Crystal record: HgRhSi2 (P4/nmm)

This crystal was modelled from MgRhSi2 (P21/m) by replacing Mg by Zn, then replacing Zn by Hg.

How was it computed?
The geometry is from r2SCAN (our DFT code, 500 eV cutoff) under symmetry constraints. Values from the hybrid HSE06 (our DFT code) and PBEsol (our DFT code) follow a separate relaxation.

Computing times, on virtual CPUs of a shared AMD EPYC server
Method | k-points | One run
r2SCAN (our DFT code) | 11×11×4 | 54 s on 1 CPU
r2SCAN (VASP) | 11×11×4 | not given
PBEsol (our DFT code) | 11×11×4 | 37 s on 1 CPU
v2-sregTM (VASP) | 11×11×4 | not given
r2SCAN+SOC (our DFT code) | 11×11×4 | 46 s on 2 CPUs
HSE06 (our DFT code) | 9×9×3 | 43 s on 4 CPUs
One run is the wall time to compute the 8-atom cell from scratch, at fixed geometry with those k-points, plus any analysis of its bands, orbitals and charges, which differs between methods.

A machine-learned potential finds that this structure, once disturbed, distorts and gains at least 79 meV per atom. HSE06 tends to make a metal's bands too wide and its moments too large, so a GGA is often nearer to measurement. The density of states is a broadened average over interpolated bands, and can be 20% or more from the value at the Fermi level itself.

Where are the atoms?
The crystal is tetragonal (P4/nmm). Its primitive cell in JSON:
{"lattice_angstrom": [[0.0, 0.0, 3.6768], [3.6768, 0.0, 0.0], [0.0, 9.7277, 0.0]], "species": ["Hg", "Hg", "Si", "Si", "Si", "Si", "Rh", "Rh"], "fractional": [[0.25, 0.75, 0.2231], [0.75, 0.25, 0.7769], [0.25, 0.75, 0.9493], [0.75, 0.25, 0.0507], [0.75, 0.75, 0.5], [0.25, 0.25, 0.5], [0.25, 0.75, 0.6564], [0.75, 0.25, 0.3436]]}

What does the calculation predict?
Method | Formation energy (eV/atom) | Volume per atom (Å³) | Density of states at E_F (states/eV per atom)
r2SCAN | −0.101 | 16.44 | 0.28
HSE06 | −0.209 | 16.19 | 0.28
PBEsol | −0.222 | 16.01 | 0.30

It has no band gap in r2SCAN, and the states at the Fermi level are mainly Si p and Rh d. It has none in HSE06 either. The machine-learned potential SevenNet-l3i5 has no result, as it relaxes the crystal to another structure.